Relaxed structures: SnSiGe2

One point defect at a time was put into SnSiGe2: Ge-on-Si antisite (site 2 of 2); Sn-on-Si antisite (site 2 of 2). The perfect cell has 32 atoms. Its lattice was held, and the atoms relaxed.

A neutral Ge-on-Si antisite (site 2 of 2) in SnSiGe2 (R3m), 32-atom cell, relaxed in PBEsol (VASP):
{"group": "R3m", "cell": {"a": 8.235, "c": 40.487}, "sites": [["Ge", "3a", 0, 0, 0.1815], ["Ge", "3a", 0, 0, 0.4365], ["Ge", "3a", 0, 0, 0.4971], ["Ge", "3a", 0, 0, 0.6938], ["Ge", "3a", 0, 0, 0.9384], ["Ge", "9b", 0, 0.5, 0.6937], ["Ge", "9b", 0.0001, 0.5001, 0.4374], ["Ge", "9b", 0.1668, 0.3335, 0.2712], ["Ge", "9b", 0.1691, 0.3383, 0.5151], ["Si", "3a", 0, 0, 0.7529], ["Si", "9b", 0.0003, 0.5001, 0.497], ["Si", "9b", 0.0003, 0.5001, 0.7527], ["Sn", "3a", 0, 0, 0.0029], ["Sn", "3a", 0, 0, 0.2468], ["Sn", "9b", 0.1667, 0.3335, 0.336], ["Sn", "9b", 0.1673, 0.3345, 0.5803]]}

A neutral Sn-on-Si antisite (site 2 of 2) in SnSiGe2 (R3m), 32-atom cell, relaxed in PBEsol (VASP):
{"group": "R3m", "cell": {"a": 8.235, "c": 40.487}, "sites": [["Ge", "3a", 0, 0, 0.1815], ["Ge", "3a", 0, 0, 0.4337], ["Ge", "3a", 0, 0, 0.6938], ["Ge", "3a", 0, 0, 0.9395], ["Ge", "9b", 0.0005, 0.5002, 0.4373], ["Ge", "9b", 0.0006, 0.5003, 0.6934], ["Ge", "9b", 0.1668, 0.3335, 0.2711], ["Ge", "9b", 0.1761, 0.3522, 0.5161], ["Si", "3a", 0, 0, 0.7528], ["Si", "9b", 0.0009, 0.5005, 0.4969], ["Si", "9b", 0.0014, 0.5007, 0.7521], ["Sn", "3a", 0, 0, 0.0031], ["Sn", "3a", 0, 0, 0.2468], ["Sn", "3a", 0, 0, 0.4977], ["Sn", "9b", 0.1668, 0.3337, 0.3359], ["Sn", "9b", 0.1687, 0.3373, 0.5809]]}
